Relaxed structures: HfZr3O8

One point defect at a time was put into HfZr3O8: O vacancy (site 3 of 6); Zr interstitial. The perfect cell has 24 atoms. Its lattice was held, and the atoms relaxed.

A neutral O vacancy (site 3 of 6) in HfZr3O8 (Amm2), 24-atom cell, relaxed in PBE (VASP):
23
Lattice="0 7.2262 0 7.2302 0 0 -3.6151 3.6131 -5.2676" pbc="T T T"
Zr 0.024 3.613 -5.248
Zr 3.591 3.613 -5.248
O 0.092 5.459 -4.246
O 3.524 5.459 -4.246
O 0.092 8.993 -4.246
O 3.524 8.993 -4.246
O -1.808 3.613 -3.655
O 1.808 3.613 -3.673
O -1.808 7.226 -3.678
Zr 1.808 5.474 -2.665
Zr 1.808 8.978 -2.665
Zr 5.423 1.787 -2.607
Zr 5.423 5.439 -2.607
O -0.01 1.812 -1.608
O 3.625 1.812 -1.608
O -0.01 5.414 -1.608
O 3.625 5.414 -1.608
O 1.808 3.613 -1.007
O 1.808 7.226 -1.044
O 5.423 7.226 -1.046
O 5.423 3.613 -0.941
Hf 0.025 3.613 -0.025
Hf 3.591 3.613 -0.025

A neutral Zr interstitial in HfZr3O8 (Amm2), 24-atom cell, relaxed in PBE (VASP):
25
Lattice="0 7.2262 0 7.2302 0 0 -3.6151 3.6131 -5.2676" pbc="T T T"
Zr -3.615 3.613 -5.267
Hf 0 7.226 -5.265
Zr 0 3.613 -5.152
O 0 5.388 -4.101
O 3.615 5.511 -4.13
O 3.615 8.941 -4.13
O 0 9.065 -4.101
O -1.9 3.613 -3.828
O 1.9 3.613 -3.828
O -1.686 7.226 -3.787
O 1.686 7.226 -3.787
Zr -1.709 1.902 -2.634
Zr 1.709 1.902 -2.634
Zr -1.709 5.325 -2.634
Zr 1.709 5.325 -2.634
Zr 3.615 7.226 -2.623
O 3.615 1.934 -1.485
O 3.615 5.293 -1.485
O 0 1.747 -1.428
O 0 5.479 -1.428
O 1.873 7.226 -1.159
O 5.357 7.226 -1.159
O 1.762 3.613 -1.15
O 5.468 3.613 -1.15
Hf 0 3.613 -0.125
